Relaxed structures: GaAsP2Se6

Sheets with different numbers of (0001) layers were taken from layered GaAsP2Se6, stacked as in the bulk. Indices refer to the conventional cell of the ordered crystal (R3). Each sheet stands free in vacuum, and its atoms and in-plane lattice relaxed.

A sheet of GaAsP2Se6 (R3), 1 layer, relaxed in rVV10:
10
Lattice="6.7307 0 0 -3.3654 5.829 0 0 0 16.608" pbc="T T F"
Se -0.817 1.905 6.478
Se 2.124 4.169 6.478
Se -1.307 5.584 6.478
P 0 3.886 7.152
As 0 0 8.312
Ga 3.365 1.943 8.262
P 0 3.886 9.433
Se 0.857 1.926 10.111
Se -2.126 4.124 10.111
Se 1.269 5.608 10.111

A sheet of GaAsP2Se6 (R3), 2 layers, relaxed in rVV10:
20
Lattice="6.7365 0 0 -3.3683 5.834 0 0 0 23.2589" pbc="T T F"
Se -0.711 1.846 6.495
Se 2.125 4.295 6.495
Se -1.414 5.527 6.495
P 0 3.889 7.145
Ga 3.368 1.945 8.088
As 0 0 8.408
P 0 3.889 9.42
Se 1.031 2.019 10.099
Se -2.135 3.932 10.099
Se 1.105 5.717 10.099
Se 2.137 0.224 13.137
Se 5.474 1.739 13.137
Se 2.494 3.871 13.137
P 0 0 13.805
As 3.368 1.945 14.96
Ga 0 3.889 14.959
P 0 0 16.087
Se 4.611 0.272 16.765
Se 1.298 1.705 16.765
Se 4.196 3.857 16.765

A sheet of GaAsP2Se6 (R3), 4 layers, relaxed in rVV10:
40
Lattice="6.7395 0 0 -3.3698 5.8366 0 0 0 36.5606" pbc="T T F"
Se -0.734 1.859 6.479
Se 2.127 4.272 6.479
Se -1.393 5.542 6.479
P 0 3.891 7.13
Ga 3.37 1.946 8.116
As 0 0 8.378
P 0 3.891 9.405
Se 0.992 2.002 10.093
Se -2.132 3.976 10.093
Se 1.14 5.695 10.093
Se 2.141 0.345 13.149
Se 5.37 1.681 13.149
Se 2.598 3.81 13.149
P 0 0 13.787
Ga 0 3.891 14.793
As 3.37 1.946 15.062
P 0 0 16.063
Se 4.609 0.104 16.761
Se 1.155 1.793 16.761
Se 4.345 3.94 16.761
Se -1.23 2.334 19.821
Se 1.963 3.605 19.821
Se -0.734 5.735 19.821
P 3.37 1.946 20.453
Ga 0 0 21.388
As 0 3.891 21.761
P 3.37 1.946 22.729
Se 4.41 0.079 23.413
Se 1.233 1.977 23.413
Se 4.466 3.78 23.413
Se -0.881 1.931 26.44
Se 2.138 4.108 26.44
Se -1.257 5.634 26.44
P 0 3.891 27.108
As 0 0 28.257
Ga 3.37 1.946 28.27
P 0 3.891 29.39
Se 0.822 1.911 30.067
Se -2.126 4.169 30.067
Se 1.304 5.593 30.067
